Relaxed structures: Ga2PAs

The P and As atoms of Ga2PAs were arranged in different patterns on the sites that they share. All patterns used one cell of 12 atoms with 6 of these sites, and the atoms and the lattice relaxed.

Ga2PAs (Pm), Pm order with 56% unlike pairs, relaxed in LDA (VASP):
{"group": "Pm", "cell": {"a": 6.738, "b": 3.891, "c": 9.524, "beta": 90.02}, "sites": [["As", "1a", 0.3365, 0, 0.4203], ["As", "1a", 0.9974, 0, 0.7468], ["As", "1b", 0.1674, 0.5, 0.0838], ["Ga", "1a", 0.3415, 0, 0.674], ["Ga", "1a", 0.6721, 0, 0.3288], ["Ga", "1a", 0.9921, 0, 0.0004], ["Ga", "1b", 0.1602, 0.5, 0.3379], ["Ga", "1b", 0.5082, 0.5, 0.9996], ["Ga", "1b", 0.8254, 0.5, 0.6595], ["P", "1a", 0.6663, 0, 0.0829], ["P", "1b", 0.5033, 0.5, 0.7531], ["P", "1b", 0.8295, 0.5, 0.413]]}

Ga2PAs (Pm), Pm order with 56% unlike pairs, relaxed in PBE (GPAW):
{"group": "Pm", "cell": {"a": 6.924, "b": 3.998, "c": 9.787, "beta": 90.02}, "sites": [["As", "1a", 0.3362, 0, 0.4201], ["As", "1a", 0.9976, 0, 0.747], ["As", "1b", 0.1673, 0.5, 0.0838], ["Ga", "1a", 0.3411, 0, 0.6735], ["Ga", "1a", 0.6718, 0, 0.329], ["Ga", "1a", 0.9925, 0, 0.0004], ["Ga", "1b", 0.1605, 0.5, 0.3377], ["Ga", "1b", 0.5078, 0.5, 0.9995], ["Ga", "1b", 0.826, 0.5, 0.6599], ["P", "1a", 0.6663, 0, 0.0829], ["P", "1b", 0.5033, 0.5, 0.7529], ["P", "1b", 0.8297, 0.5, 0.4132]]}

Ga2PAs (Pmm2), relaxed in LDA (VASP):
{"group": "Pmm2", "cell": {"a": 3.889, "b": 3.891, "c": 5.503}, "sites": [["As", "1a", 0, 0, 0.7562], ["Ga", "1b", 0, 0.5, 0.4973], ["Ga", "1c", 0.5, 0, 0.0152], ["P", "1d", 0.5, 0.5, 0.2562]]}

Ga2PAs (Pm), Pm order with 44% unlike pairs, relaxed in LDA (VASP):
{"group": "Pm", "cell": {"a": 6.736, "b": 3.892, "c": 9.53, "beta": 90.02}, "sites": [["As", "1a", 0.0035, 0, 0.7504], ["As", "1a", 0.6678, 0, 0.0864], ["As", "1b", 0.172, 0.5, 0.09], ["Ga", "1a", 0.0032, 0, 0.0036], ["Ga", "1a", 0.3434, 0, 0.6677], ["Ga", "1a", 0.6689, 0, 0.3409], ["Ga", "1b", 0.171, 0.5, 0.3449], ["Ga", "1b", 0.5034, 0.5, 0.9954], ["Ga", "1b", 0.8298, 0.5, 0.6652], ["P", "1a", 0.3379, 0, 0.4225], ["P", "1b", 0.503, 0.5, 0.7494], ["P", "1b", 0.8352, 0.5, 0.4195]]}

Ga2PAs (Pm), Pm order with 44% unlike pairs, relaxed in PBE (GPAW):
{"group": "Pm", "cell": {"a": 6.923, "b": 3.999, "c": 9.794, "beta": 90.02}, "sites": [["As", "1a", 0.0035, 0, 0.7505], ["As", "1a", 0.668, 0, 0.0864], ["As", "1b", 0.1719, 0.5, 0.0897], ["Ga", "1a", 0.0032, 0, 0.0036], ["Ga", "1a", 0.343, 0, 0.6678], ["Ga", "1a", 0.6689, 0, 0.3407], ["Ga", "1b", 0.1709, 0.5, 0.3445], ["Ga", "1b", 0.5034, 0.5, 0.9958], ["Ga", "1b", 0.8301, 0.5, 0.6654], ["P", "1a", 0.3379, 0, 0.4225], ["P", "1b", 0.5031, 0.5, 0.7495], ["P", "1b", 0.8352, 0.5, 0.4196]]}
